Relaxed structures: MgZnO2

In MgZnO2, one Zn atom in 7 was replaced by Al, Ga or In. All runs used one cell of 28 atoms, in which the atoms and the lattice relaxed.

Al substituting for Zn in MgZnO2 (R-3m), 1 in 7, relaxed in PBE (VASP):
{"group": "R-3", "cell": {"a": 8.076, "c": 14.835}, "sites": [["Al", "3a", 0, 0, 0], ["Mg", "3b", 0, 0, 0.5], ["Mg", "18f", 0.0474, 0.8089, 0.1668], ["O", "6c", 0, 0, 0.2464], ["O", "18f", 0.0456, 0.8268, 0.9197], ["O", "18f", 0.0508, 0.8091, 0.4217], ["Zn", "18f", 0.045, 0.81, 0.6661]]}

Ga substituting for Zn in MgZnO2 (R-3m), 1 in 7, relaxed in PBE (VASP):
{"group": "R-3", "cell": {"a": 8.097, "c": 14.896}, "sites": [["Ga", "3a", 0, 0, 0], ["Mg", "3b", 0, 0, 0.5], ["Mg", "18f", 0.0481, 0.2394, 0.1674], ["O", "6c", 0, 0, 0.2467], ["O", "18f", 0.047, 0.2303, 0.9158], ["O", "18f", 0.0486, 0.2394, 0.4205], ["Zn", "18f", 0.0448, 0.2345, 0.6665]]}

In substituting for Zn in MgZnO2 (R-3m), 1 in 7, relaxed in PBE (VASP):
{"group": "R-3", "cell": {"a": 8.15, "c": 15.065}, "sites": [["In", "3a", 0, 0, 0], ["Mg", "3b", 0, 0, 0.5], ["Mg", "18f", 0.0495, 0.8081, 0.1686], ["O", "6c", 0, 0, 0.2467], ["O", "18f", 0.0462, 0.809, 0.4195], ["O", "18f", 0.0475, 0.8074, 0.9115], ["Zn", "18f", 0.0424, 0.8112, 0.6667]]}
